Crystal record: Cd4Hg2Se5Te (Cm)

This crystal was derived from Cd4Zn2Se5Te (Cm; itself made from CdSe by substitution) by replacing Zn by Hg.

VASP relaxed the cell in HSE06, with PBE PAW potentials (Se, Cd, Te_GW, Hg), a 450 eV cutoff, Gaussian smearing of 0.02 eV, 25% exact exchange screened at 0.2 1/Å, and energies, forces and stresses corrected to twice the k-points along each axis by r2SCAN's change. A copy was also relaxed with r2SCAN (VASP).

Computing times, on virtual CPUs of a shared Intel Xeon server
Method | k-points | One run
HSE06 (VASP) | 3×3×2 | 5.3 min on 16 CPUs
r2SCAN (VASP) | 6×6×3 | 2.9 min on 12 CPUs
OFR2 (VASP) | 6×6×3 | 2.9 min on 6 CPUs
One run is the wall time to compute the 12-atom cell from scratch, at fixed geometry with those k-points, plus any analysis of its bands, orbitals and charges, which differs between methods. Semilocal runs correct the energies, forces and stresses of HSE06 (VASP) for a coarse k-mesh, and a single run's time leaves them out.

Spin-orbit coupling is left out of the properties listed below, though the crystal holds Hg and Te. The HSE06 k-mesh is coarse, which can put its gap about 0.1 eV off.

Band gap (eV): HSE06 gives 0.74, r2SCAN gives 0.28
Formation energy (eV/atom): HSE06 gives −0.583, r2SCAN gives −0.555
Volume per atom (Å³): HSE06 gives 30.17, r2SCAN gives 30.14

In HSE06 the valence edge is mainly Te p and Se p; the conduction edge is mainly Cd s, Se s and Hg s. Local-orbital vdW-DF2 in the program SIESTA disagrees on the band gap, giving 0.00 eV. PBEsol in the program VASP disagrees on the band gap, giving 0.00 eV.

At 0 K, the machine-learned potential PET-MAD-S 1.6 finds no imaginary vibration in a supercell of 24 atoms.

{"space_group": "Cm (No. 8)", "abc_angstrom": [16.271, 4.407, 10.478], "angles": [90, 105.48, 90], "sites": [["Hg", "2a", 0.3899, 0, 0.2629], ["Hg", "2a", 0.7729, 0, 0.5604], ["Se", "2a", 0.8471, 0, 0.8231], ["Se", "2a", 0.2342, 0, 0.0932], ["Se", "2a", 0.5176, 0, 0.1468], ["Se", "2a", 0.1778, 0, 0.4865], ["Se", "2a", 0.5709, 0, 0.7681], ["Cd", "2a", 0.7223, 0, 0.9466], ["Cd", "2a", 0.4435, 0, 0.8858], ["Cd", "2a", 0.112, 0, 0.2227], ["Cd", "2a", 0.0609, 0, 0.6218], ["Te", "2a", 0.9026, 0, 0.4304]]}